Relaxed structures: FePd9Sn2

One point defect at a time was put into FePd9Sn2: Fe-on-Sn antisite; Pd-on-Sn antisite. The perfect cell has 24 atoms. Its lattice was held, and the atoms relaxed.

FePd9Sn2 (P4/mmm), spin-polarized, relaxed in r2SCAN:
{"group": "P4/mmm", "cell": {"a": 3.968, "c": 11.805}, "sites": [["Fe", "1a", 0, 0, 0], ["Pd", "1c", 0.5, 0.5, 0], ["Pd", "2e", 0, 0.5, 0.5], ["Pd", "2h", 0.5, 0.5, 0.3299], ["Pd", "4i", 0, 0.5, 0.1574], ["Sn", "2g", 0, 0, 0.328]]}

A neutral Fe-on-Sn antisite in FePd9Sn2 (P4/mmm), 24-atom cell, spin-polarized, relaxed in r2SCAN:
{"group": "I4mm", "cell": {"a": 5.611, "c": 23.61}, "sites": [["Fe", "2a", 0, 0, 0.4994], ["Fe", "2a", 0, 0, 0.8355], ["Fe", "2a", 0, 0, 0.9986], ["Pd", "4b", 0, 0.5, 0.1657], ["Pd", "4b", 0, 0.5, 0.3354], ["Pd", "4b", 0, 0.5, 0.499], ["Pd", "8c", 0.2464, 0.2464, 0.9192], ["Pd", "8c", 0.2472, 0.2472, 0.7522], ["Pd", "8c", 0.2499, 0.2499, 0.0786], ["Sn", "2a", 0, 0, 0.1652], ["Sn", "2a", 0, 0, 0.336], ["Sn", "2a", 0, 0, 0.6654]]}

A neutral Fe-on-Sn antisite in FePd9Sn2 (P4/mmm), 24-atom cell, spin-polarized, relaxed in PBEsol:
{"group": "I4mm", "cell": {"a": 5.568, "c": 23.442}, "sites": [["Fe", "2a", 0, 0, 0.4992], ["Fe", "2a", 0, 0, 0.8356], ["Fe", "2a", 0, 0, 0.9986], ["Pd", "4b", 0, 0.5, 0.1656], ["Pd", "4b", 0, 0.5, 0.3355], ["Pd", "4b", 0, 0.5, 0.4989], ["Pd", "8c", 0.2461, 0.2461, 0.9193], ["Pd", "8c", 0.2469, 0.2469, 0.7523], ["Pd", "8c", 0.2499, 0.2499, 0.0783], ["Sn", "2a", 0, 0, 0.1654], ["Sn", "2a", 0, 0, 0.3361], ["Sn", "2a", 0, 0, 0.6651]]}

A neutral Pd-on-Sn antisite in FePd9Sn2 (P4/mmm), 24-atom cell, spin-polarized, relaxed in r2SCAN:
{"group": "I4mm", "cell": {"a": 5.611, "c": 23.61}, "sites": [["Fe", "2a", 0, 0, 0.4982], ["Fe", "2a", 0, 0, 0.9991], ["Pd", "2a", 0, 0, 0.8361], ["Pd", "4b", 0, 0.5, 0.1646], ["Pd", "4b", 0, 0.5, 0.3355], ["Pd", "4b", 0, 0.5, 0.4998], ["Pd", "8c", 0.2495, 0.2495, 0.9211], ["Pd", "8c", 0.2495, 0.2495, 0.7502], ["Pd", "8c", 0.2496, 0.2496, 0.0787], ["Sn", "2a", 0, 0, 0.1657], ["Sn", "2a", 0, 0, 0.3355], ["Sn", "2a", 0, 0, 0.6653]]}

A neutral Pd-on-Sn antisite in FePd9Sn2 (P4/mmm), 24-atom cell, spin-polarized, relaxed in PBEsol:
{"group": "I4mm", "cell": {"a": 5.568, "c": 23.442}, "sites": [["Fe", "2a", 0, 0, 0.498], ["Fe", "2a", 0, 0, 0.999], ["Pd", "2a", 0, 0, 0.8363], ["Pd", "4b", 0, 0.5, 0.1645], ["Pd", "4b", 0, 0.5, 0.3356], ["Pd", "4b", 0, 0.5, 0.4997], ["Pd", "8c", 0.2491, 0.2491, 0.7505], ["Pd", "8c", 0.2492, 0.2492, 0.9211], ["Pd", "8c", 0.2496, 0.2496, 0.0785], ["Sn", "2a", 0, 0, 0.1658], ["Sn", "2a", 0, 0, 0.3357], ["Sn", "2a", 0, 0, 0.665]]}
